Relaxed structures: SiH

In SiH, every Si atom was replaced by C, Ge or Sn. Each began in the structure of SiH, and the atoms and the lattice relaxed within its symmetry.

SiH (P-3m1), relaxed in r2SCAN+rVV10 (VASP):
{"group": "P-3m1", "cell": {"a": 3.865, "c": 4.961}, "sites": [["H", "2d", "1/3", "2/3", 0.3726], ["Si", "2d", "1/3", "2/3", 0.0722]]}

SiH (P-3m1), relaxed in rev-vdW-DF2 (Quantum ESPRESSO):
{"group": "P-3m1", "cell": {"a": 3.892, "c": 4.952}, "sites": [["H", "2d", "1/3", "2/3", 0.3764], ["Si", "2d", "1/3", "2/3", 0.0727]]}

CH (P-3m1), relaxed in r2SCAN+rVV10 (VASP):
{"group": "P-3m1", "cell": {"a": 2.526, "c": 4.569}, "sites": [["C", "2d", "1/3", "2/3", 0.0503], ["H", "2d", "1/3", "2/3", 0.2926]]}

CH (P-3m1), relaxed in rev-vdW-DF2 (Quantum ESPRESSO):
{"group": "P-3m1", "cell": {"a": 2.537, "c": 4.605}, "sites": [["C", "2d", "1/3", "2/3", 0.0502], ["H", "2d", "1/3", "2/3", 0.2922]]}

GeH (P-3m1), relaxed in r2SCAN+rVV10 (VASP):
{"group": "P-3m1", "cell": {"a": 4.011, "c": 4.876}, "sites": [["Ge", "2d", "1/3", "2/3", 0.0745], ["H", "2d", "1/3", "2/3", 0.3893]]}

GeH (P-3m1), relaxed in rev-vdW-DF2 (Quantum ESPRESSO):
{"group": "P-3m1", "cell": {"a": 4.042, "c": 4.992}, "sites": [["Ge", "2d", "1/3", "2/3", 0.0728], ["H", "2d", "1/3", "2/3", 0.3829]]}

SnH (P-3m1), relaxed in r2SCAN+rVV10 (VASP):
{"group": "P-3m1", "cell": {"a": 4.661, "c": 4.883}, "sites": [["H", "2d", "1/3", "2/3", 0.4357], ["Sn", "2d", "1/3", "2/3", 0.0826]]}

SnH (P-3m1), relaxed in rev-vdW-DF2 (Quantum ESPRESSO):
{"group": "P-3m1", "cell": {"a": 4.725, "c": 4.914}, "sites": [["H", "2d", "1/3", "2/3", 0.4357], ["Sn", "2d", "1/3", "2/3", 0.0805]]}

GeH (P-3m1), held on the lattice of SiH, relaxed in r2SCAN+rVV10 (VASP):
{"group": "P-3m1", "cell": {"a": 3.865, "c": 4.961}, "sites": [["Ge", "2d", "1/3", "2/3", 0.0796], ["H", "2d", "1/3", "2/3", 0.3881]]}

GeH (P-3m1), held on the lattice of SiH, relaxed in rev-vdW-DF2 (Quantum ESPRESSO):
{"group": "P-3m1", "cell": {"a": 3.892, "c": 4.953}, "sites": [["Ge", "2d", "1/3", "2/3", 0.0795], ["H", "2d", "1/3", "2/3", 0.3906]]}
